Relaxed structures: Ta2Mo3

One point defect at a time was put into Ta2Mo3: Mo vacancy (next to 4 Mo and 4 Ta); Ta-on-Mo antisite (next to 4 Mo and 4 Ta); Ta vacancy. The perfect cell has 35 atoms. Its lattice was held, and the atoms relaxed.

Ta2Mo3 (R-3m), relaxed in r2SCAN:
{"group": "R-3m", "cell": {"a": 4.512, "c": 14.022}, "sites": [["Mo", "3a", 0, 0, 0], ["Mo", "6c", 0, 0, 0.1953], ["Ta", "6c", 0, 0, 0.3964]]}

A neutral Mo vacancy (next to 4 Mo and 4 Ta) in Ta2Mo3 (R-3m), 35-atom cell, relaxed in r2SCAN:
{"group": "R3", "cell": {"a": 11.937, "c": 14.022}, "sites": [["Mo", "3a", 0, 0, 0.0016], ["Mo", "3a", 0, 0, 0.8052], ["Mo", "9b", 0.0467, 0.8093, 0.4711], ["Mo", "9b", 0.0476, 0.8094, 0.6667], ["Mo", "9b", 0.0485, 0.8092, 0.8622], ["Mo", "9b", 0.141, 0.4272, 0.0002], ["Mo", "9b", 0.143, 0.428, 0.1953], ["Mo", "9b", 0.1434, 0.4292, 0.8069], ["Ta", "3a", 0, 0, 0.3927], ["Ta", "3a", 0, 0, 0.6033], ["Ta", "9b", 0.0456, 0.8137, 0.2689], ["Ta", "9b", 0.0471, 0.809, 0.0622], ["Ta", "9b", 0.1435, 0.4286, 0.3962], ["Ta", "9b", 0.1442, 0.4292, 0.6042]]}

A neutral Mo vacancy (next to 4 Mo and 4 Ta) in Ta2Mo3 (R-3m), 35-atom cell, relaxed in PBEsol:
{"group": "R3", "cell": {"a": 11.875, "c": 13.894}, "sites": [["Mo", "3a", 0, 0, 0.195], ["Mo", "3a", 0, 0, 0.9981], ["Mo", "9b", 0.0472, 0.2395, 0.6665], ["Mo", "9b", 0.0476, 0.2378, 0.8606], ["Mo", "9b", 0.0484, 0.2386, 0.4709], ["Mo", "9b", 0.1423, 0.7152, 0.8041], ["Mo", "9b", 0.1426, 0.7133, 0.196], ["Mo", "9b", 0.1426, 0.7141, 0], ["Ta", "3a", 0, 0, 0.3971], ["Ta", "3a", 0, 0, 0.6066], ["Ta", "9b", 0.0482, 0.2382, 0.27], ["Ta", "9b", 0.0483, 0.2375, 0.0628], ["Ta", "9b", 0.1426, 0.7139, 0.6039], ["Ta", "9b", 0.1473, 0.7124, 0.3982]]}

A neutral Ta-on-Mo antisite (next to 4 Mo and 4 Ta) in Ta2Mo3 (R-3m), 35-atom cell, relaxed in r2SCAN:
{"group": "R3", "cell": {"a": 11.937, "c": 14.022}, "sites": [["Mo", "3a", 0, 0, 0.805], ["Mo", "3a", 0, 0, 0.998], ["Mo", "9b", 0.0471, 0.8091, 0.8618], ["Mo", "9b", 0.0473, 0.8096, 0.6668], ["Mo", "9b", 0.0479, 0.8098, 0.4715], ["Mo", "9b", 0.1412, 0.4264, 0.8039], ["Mo", "9b", 0.1429, 0.429, 0.1955], ["Mo", "9b", 0.1434, 0.4291, 0.9997], ["Ta", "3a", 0, 0, 0.1931], ["Ta", "3a", 0, 0, 0.3977], ["Ta", "3a", 0, 0, 0.6039], ["Ta", "9b", 0.0478, 0.81, 0.0634], ["Ta", "9b", 0.0483, 0.8079, 0.2711], ["Ta", "9b", 0.1423, 0.4285, 0.3967], ["Ta", "9b", 0.1429, 0.4283, 0.6037]]}

A neutral Ta-on-Mo antisite (next to 4 Mo and 4 Ta) in Ta2Mo3 (R-3m), 35-atom cell, relaxed in PBEsol:
{"group": "R3", "cell": {"a": 11.875, "c": 13.894}, "sites": [["Mo", "3a", 0, 0, 0.0019], ["Mo", "3a", 0, 0, 0.1956], ["Mo", "9b", 0.0472, 0.2378, 0.4707], ["Mo", "9b", 0.0476, 0.2376, 0.6668], ["Mo", "9b", 0.0481, 0.2401, 0.8632], ["Mo", "9b", 0.1425, 0.7138, 0.8044], ["Mo", "9b", 0.1429, 0.714, 0.9999], ["Mo", "9b", 0.1431, 0.7146, 0.1956], ["Ta", "3a", 0, 0, 0.3965], ["Ta", "3a", 0, 0, 0.6018], ["Ta", "3a", 0, 0, 0.8062], ["Ta", "9b", 0.0472, 0.2381, 0.2696], ["Ta", "9b", 0.0478, 0.2383, 0.0635], ["Ta", "9b", 0.1413, 0.7149, 0.396], ["Ta", "9b", 0.1432, 0.7145, 0.6029]]}

A neutral Ta vacancy in Ta2Mo3 (R-3m), 35-atom cell, relaxed in r2SCAN (doubtful: the result may have an error that comes from the set-up or the analysis):
{"group": "R3", "cell": {"a": 11.937, "c": 14.022}, "sites": [["Mo", "3a", 0, 0, 0], ["Mo", "3a", 0, 0, 0.1973], ["Mo", "3a", 0, 0, 0.8042], ["Mo", "9b", 0.0462, 0.8114, 0.4714], ["Mo", "9b", 0.0468, 0.8093, 0.666], ["Mo", "9b", 0.0482, 0.8097, 0.8623], ["Mo", "9b", 0.1414, 0.4276, 0.1951], ["Mo", "9b", 0.1441, 0.4292, 0.8053], ["Mo", "9b", 0.1445, 0.431, 0.0015], ["Ta", "3a", 0, 0, 0.5969], ["Ta", "9b", 0.047, 0.81, 0.2709], ["Ta", "9b", 0.0492, 0.8097, 0.0638], ["Ta", "9b", 0.1431, 0.4281, 0.3956], ["Ta", "9b", 0.1436, 0.4286, 0.6032]]}

A neutral Ta vacancy in Ta2Mo3 (R-3m), 35-atom cell, relaxed in PBEsol (doubtful: the result may have an error that comes from the set-up or the analysis):
{"group": "R3", "cell": {"a": 11.875, "c": 13.894}, "sites": [["Mo", "3a", 0, 0, 0.1963], ["Mo", "3a", 0, 0, 0.8022], ["Mo", "3a", 0, 0, 0.9998], ["Mo", "9b", 0.047, 0.236, 0.6652], ["Mo", "9b", 0.0472, 0.239, 0.4713], ["Mo", "9b", 0.0482, 0.2375, 0.8617], ["Mo", "9b", 0.1427, 0.7136, 0.0007], ["Mo", "9b", 0.1429, 0.7146, 0.804], ["Mo", "9b", 0.1444, 0.713, 0.1957], ["Ta", "3a", 0, 0, 0.4039], ["Ta", "9b", 0.0481, 0.2382, 0.0637], ["Ta", "9b", 0.0483, 0.2383, 0.2707], ["Ta", "9b", 0.143, 0.7157, 0.6024], ["Ta", "9b", 0.1437, 0.7137, 0.3959]]}
